Relaxed structures: Ti2WCu4Al

Films of Ti2WCu4Al with (010) faces were cut to different thicknesses. Each has the bulk's composition, and bare surfaces. Indices refer to the conventional cell of the ordered crystal (P21/m). The in-plane lattice was held at the bulk's, and all atoms relaxed.

Ti2WCu4Al (P21/m), relaxed in PBEsol:
{"group": "P2_1/m", "cell": {"a": 5.794, "b": 3.337, "c": 11.28, "beta": 90.11}, "sites": [["Al", "2e", 0.3688, 0.75, 0.0751], ["Cu", "2e", 0.1289, 0.25, 0.6964], ["Cu", "2e", 0.1292, 0.25, 0.1927], ["Cu", "2e", 0.3762, 0.75, 0.3045], ["Cu", "2e", 0.3843, 0.75, 0.8058], ["Ti", "2e", 0.1202, 0.25, 0.9268], ["Ti", "2e", 0.1219, 0.25, 0.4264], ["W", "2e", 0.3776, 0.75, 0.5638]]}

The (010) surface of Ti2WCu4Al (P21/m), 5.0 Å film, relaxed in r2SCAN:
24
Lattice="11.3768 0.0091 0 -0.0084 5.877 0 0 0 16.3461" pbc="T T F"
Cu 7.931 0.638 6.466
Ti 10.623 0.704 6.451
Cu 2.032 0.759 6.495
Ti 4.867 0.802 6.619
Cu 7.965 3.724 6.617
Al 10.546 3.701 6.572
Cu 2.132 3.729 6.658
W 5.008 3.508 6.97
Cu 3.185 2.067 8.173
W 6.701 2.089 8.173
Cu 9.3 2.136 8.173
Al 0.705 2.224 8.173
Ti 6.53 5.24 8.173
Cu 9.254 5.245 8.173
Ti 0.768 5.301 8.173
Cu 3.387 5.292 8.173
W 5.008 3.508 9.376
Ti 4.867 0.802 9.727
Cu 2.132 3.729 9.688
Cu 7.965 3.724 9.729
Al 10.546 3.701 9.774
Cu 7.931 0.638 9.88
Ti 10.623 0.704 9.895
Cu 2.032 0.759 9.851

The (010) surface of Ti2WCu4Al (P21/m), 5.0 Å film, relaxed in PBEsol:
24
Lattice="11.2803 0.0016 0 -0.0122 5.7945 0 0 0 16.3461" pbc="T T F"
Ti 10.544 0.688 6.446
Cu 7.877 0.632 6.451
Cu 2.013 0.737 6.479
Al 10.449 3.637 6.54
Ti 4.832 0.784 6.609
Cu 2.107 3.678 6.635
Cu 7.879 3.662 6.599
W 4.956 3.474 6.967
Cu 3.16 2.031 8.173
W 6.645 2.048 8.173
Cu 9.226 2.098 8.173
Al 0.699 2.194 8.173
Ti 0.744 5.218 8.173
Cu 3.344 5.221 8.173
Ti 6.482 5.17 8.173
Cu 9.177 5.157 8.173
W 4.956 3.474 9.379
Ti 4.832 0.784 9.737
Cu 2.107 3.678 9.711
Cu 7.879 3.662 9.748
Al 10.449 3.637 9.806
Cu 7.877 0.632 9.896
Cu 2.013 0.737 9.867
Ti 10.544 0.688 9.9

The (010) surface of Ti2WCu4Al (P21/m), 6.7 Å film, relaxed in r2SCAN:
32
Lattice="11.3768 0.0091 0 -0.0084 5.877 0 0 0 18.0192" pbc="T T F"
Ti 4.962 0.781 6.515
Cu 7.84 3.692 6.494
Cu 7.913 0.691 6.551
Ti 10.669 0.688 6.638
Al 10.691 3.624 6.605
Cu 2.142 0.798 6.683
Cu 2.182 3.644 6.656
W 5.063 3.758 6.839
W 6.427 2.168 8.064
Cu 9.137 2.237 8.052
Cu 9.212 5.052 8.064
Cu 3.467 2.223 8.221
Cu 3.432 5.187 8.187
Ti 6.56 5.204 8.15
Al 0.89 2.22 8.278
Ti 0.872 5.192 8.287
Ti 10.496 0.694 9.732
Al 10.479 3.666 9.742
Cu 7.937 0.7 9.832
Cu 7.902 3.663 9.798
Ti 4.809 0.683 9.869
Cu 2.157 0.834 9.955
Cu 2.231 3.649 9.968
W 4.942 3.718 9.955
W 6.305 2.128 11.18
Cu 9.227 5.088 11.336
Cu 9.187 2.243 11.363
Al 0.677 2.263 11.414
Ti 0.699 5.198 11.381
Cu 3.528 2.194 11.526
Ti 6.406 5.105 11.504
Cu 3.456 5.195 11.469

The (010) surface of Ti2WCu4Al (P21/m), 6.7 Å film, relaxed in PBEsol:
32
Lattice="11.2803 0.0016 0 -0.0122 5.7945 0 0 0 18.0192" pbc="T T F"
Cu 7.856 0.691 6.532
Ti 4.93 0.752 6.51
Cu 7.8 3.628 6.509
Ti 10.575 0.662 6.579
Cu 2.122 0.792 6.62
Cu 2.18 3.581 6.617
Al 10.544 3.576 6.553
W 5.018 3.693 6.838
W 6.393 2.126 8.088
Cu 9.086 2.178 8.097
Cu 9.151 5.014 8.095
Al 0.854 2.176 8.235
Cu 3.429 2.166 8.212
Ti 0.832 5.118 8.224
Cu 3.382 5.126 8.163
Ti 6.513 5.136 8.153
Ti 10.436 0.678 9.795
Cu 7.839 3.63 9.807
Al 10.414 3.62 9.784
Ti 4.755 0.66 9.866
Cu 7.886 0.67 9.856
Cu 2.117 0.782 9.925
Cu 2.182 3.618 9.923
W 4.875 3.67 9.931
W 6.251 2.103 11.182
Cu 9.088 2.215 11.403
Cu 9.146 5.005 11.399
Ti 0.693 5.134 11.44
Al 0.724 2.22 11.466
Cu 3.468 2.169 11.51
Ti 6.338 5.044 11.509
Cu 3.412 5.105 11.487

The (010) surface of Ti2WCu4Al (P21/m), 8.4 Å film, relaxed in r2SCAN:
40
Lattice="11.3768 0.0091 0 -0.0084 5.877 0 0 0 19.6922" pbc="T T F"
Ti 4.962 0.676 6.52
Cu 7.915 0.614 6.563
Ti 10.587 0.639 6.605
Al 10.561 3.686 6.572
Cu 7.871 3.777 6.552
Cu 2.096 0.592 6.656
Cu 2.214 3.814 6.68
W 5.023 3.852 6.964
Cu 3.382 2.137 8.03
W 6.415 2.167 8.028
Al 0.797 2.207 8.121
Cu 9.162 2.222 8.058
Cu 9.211 5.081 8.22
Ti 0.813 5.173 8.332
Ti 6.594 5.236 8.268
Cu 3.41 5.227 8.39
Ti 10.51 0.737 9.846
Cu 2.124 0.941 9.846
Ti 4.834 0.864 9.846
Cu 7.954 0.882 9.846
Cu 2.253 3.483 9.846
W 4.957 3.549 9.846
Cu 7.876 3.525 9.846
Al 10.451 3.628 9.846
Cu 3.41 5.227 11.302
Ti 0.813 5.173 11.36
Ti 6.594 5.236 11.424
Cu 9.211 5.081 11.472
Al 0.797 2.207 11.571
Cu 9.162 2.222 11.634
Cu 3.382 2.137 11.662
W 6.415 2.167 11.665
W 5.023 3.852 12.728
Cu 2.096 0.592 13.036
Cu 2.214 3.814 13.012
Cu 7.915 0.614 13.129
Ti 10.587 0.639 13.088
Al 10.561 3.686 13.12
Cu 7.871 3.777 13.14
Ti 4.962 0.676 13.172

The (010) surface of Ti2WCu4Al (P21/m), 8.4 Å film, relaxed in PBEsol:
40
Lattice="11.2803 0.0016 0 -0.0122 5.7945 0 0 0 19.6922" pbc="T T F"
Ti 4.919 0.643 6.491
Cu 7.839 0.6 6.528
Al 10.454 3.629 6.536
Cu 7.792 3.718 6.529
Cu 2.091 0.581 6.62
Ti 10.504 0.629 6.585
Cu 2.204 3.754 6.644
W 4.978 3.805 6.917
Cu 3.374 2.105 8.036
W 6.349 2.126 8.015
Al 0.806 2.171 8.104
Cu 9.073 2.179 8.056
Cu 9.129 5.025 8.21
Ti 0.797 5.095 8.31
Ti 6.529 5.159 8.262
Cu 3.382 5.149 8.368
Ti 10.436 0.734 9.846
Ti 4.798 0.836 9.846
Cu 2.109 0.914 9.846
Cu 7.881 0.863 9.846
Cu 2.23 3.442 9.846
W 4.912 3.502 9.846
Cu 7.788 3.475 9.846
Al 10.344 3.587 9.846
Cu 3.382 5.149 11.324
Ti 0.797 5.095 11.382
Ti 6.529 5.159 11.431
Cu 9.129 5.025 11.482
Al 0.806 2.171 11.588
Cu 9.073 2.179 11.636
Cu 3.374 2.105 11.657
W 6.349 2.126 11.678
W 4.978 3.805 12.775
Cu 2.204 3.754 13.048
Cu 2.091 0.581 13.072
Ti 10.504 0.629 13.107
Ti 4.919 0.643 13.201
Cu 7.839 0.6 13.164
Al 10.454 3.629 13.156
Cu 7.792 3.718 13.163
